Relaxed structures: BaTiO3

Shear strain was applied to BaTiO3 between [100] and [001]. The strain is the decrease of the right angle between them, in hundredths of a radian. Only the atoms relaxed in the strained cells.

BaTiO3 (Amm2), +1.12% shear strain between [100] and [001], relaxed in r2SCAN:
{"group": "Cm", "cell": {"a": 5.749, "b": 5.716, "c": 3.963, "beta": 90.64}, "sites": [["Ba", "2a", 0.4905, 0.5, 0.0034], ["O", "2a", 0.0085, 0.5, 0.9929], ["O", "4b", 0.2615, 0.2432, 0.4967], ["Ti", "2a", 0.4751, 0, 0.5104]]}

BaTiO3 (Amm2), +2.25% shear strain between [100] and [001], relaxed in r2SCAN:
{"group": "Cm", "cell": {"a": 5.749, "b": 5.716, "c": 3.964, "beta": 91.29}, "sites": [["Ba", "2a", 0.4904, 0.5, 0.0041], ["O", "2a", 0.0087, 0.5, 0.9919], ["O", "4b", 0.2615, 0.2433, 0.4956], ["Ti", "2a", 0.4751, 0, 0.5127]]}

BaTiO3 (Amm2), +3.38% shear strain between [100] and [001], relaxed in r2SCAN:
{"group": "Cm", "cell": {"a": 5.75, "b": 5.716, "c": 3.964, "beta": 91.94}, "sites": [["Ba", "2a", 0.4903, 0.5, 0.0048], ["O", "2a", 0.0089, 0.5, 0.9915], ["O", "4b", 0.2614, 0.2434, 0.4948], ["Ti", "2a", 0.4751, 0, 0.5141]]}
